Computed properties of Cd3AuP6 (P-1)

Cd3AuP6 was modelled from Au2P3 (C2/m) by replacing 75% of the Au by Cd in an ordered pattern.

Method
The geometry is from PBEsol (GPAW, 550 eV cutoff) under symmetry constraints.

Computing times, on virtual CPUs of a shared server
Method | k-points | One run
PBEsol (GPAW) | 6×6×7 | 4.4 min on 8 CPUs
One run is the wall time to compute the 10-atom cell from scratch, at fixed geometry with those k-points, plus any analysis of its bands, orbitals and charges, which differs between methods.

The cell's proportions changed by 24% as it relaxed. The density of states is a broadened average over interpolated bands, and can be 20% or more from the value at the Fermi level itself. The formation energy's elemental references include orthorhombic P.

Structure
data_Cd3AuP6
_symmetry_space_group_name_H-M 'P-1'
_symmetry_Int_Tables_number 2
_cell_length_a 5.005
_cell_length_b 5.695
_cell_length_c 8.003
_cell_angle_alpha 102.83
_cell_angle_beta 101.07
_cell_angle_gamma 108.89
loop_
_atom_site_label
_atom_site_fract_x
_atom_site_fract_y
_atom_site_fract_z
P1 0.8264 0.319 0.002
P2 0.6442 0.4241 0.2316
P3 0.4164 0.2132 0.7812
Cd1 0.1121 0.1263 0.2435
Au1 0 0.5 0.5
Cd2 0.5 0 0.5

Properties
Method | Formation energy (eV/atom) | Volume per atom (Å³) | Density of states within 0.4 eV of E_F (states/eV per atom)
PBEsol | 0.033 | 20.17 | 0.27

It has no band gap in PBEsol. The machine-learned potential SevenNet-l3i5 has no result, as it relaxes the crystal to another structure.

Stability
In PBEsol it is unstable against its elements.